Cubic Be4MnZn from first principles

This crystal was derived from Be4CuZn (F-43m; itself made from Be2Cu by substitution) by replacing Cu by Mn.

Structure relaxed by PBE in the program VASP. Relaxed separately: the machine-learned potential PET-OMat-S.

Computing times, on virtual CPUs of a shared server
Method | k-points | One run
PBE (VASP) | 10×10×10 | 73 s on 1 CPU
PET-OMat-S | n/a | under 1 s on 1 CPU
One run is the wall time to compute the 6-atom cell from scratch, at fixed geometry with those k-points, plus any analysis of its bands, orbitals and charges, which differs between methods.

The density of states is a broadened average over interpolated bands, and can be 20% or more from the value at the Fermi level itself. The formation energy's elemental references include antiferromagnetic fcc Mn. Bulk Be4MnZn was computed with parallel spins. At its relaxed geometry under PBE, the lower of two antiparallel starts ends about 90 meV per magnetic atom higher, and no other order was tried.

The crystal is cubic (F-43m). Its primitive cell in JSON:
{"lattice_angstrom": [[0.0, 3.0564, 3.0564], [3.0564, 0.0, 3.0564], [3.0564, 3.0564, 0.0]], "species": ["Be", "Be", "Be", "Be", "Mn", "Zn"], "fractional": [[0.3802, 0.8733, 0.8733], [0.8733, 0.8733, 0.8733], [0.8733, 0.8733, 0.3802], [0.8733, 0.3802, 0.8733], [0.5, 0.5, 0.5], [0.25, 0.25, 0.25]]}

At 0 K, PET-OMat-S finds no imaginary vibration in a supercell of 48 atoms.

Formation energy (eV/atom): PBE gives −0.057, PET-OMat-S gives −0.082
Spin moment per atom (μB): PBE gives 0.45
Volume per atom (Å³): PBE gives 9.52, PET-OMat-S gives 9.57
Bulk modulus (GPa): PET-OMat-S gives 133
Density of states at E_F (states/eV per atom): PBE gives 0.33

It has no band gap in PBE, and the states at the Fermi level are mainly Mn d.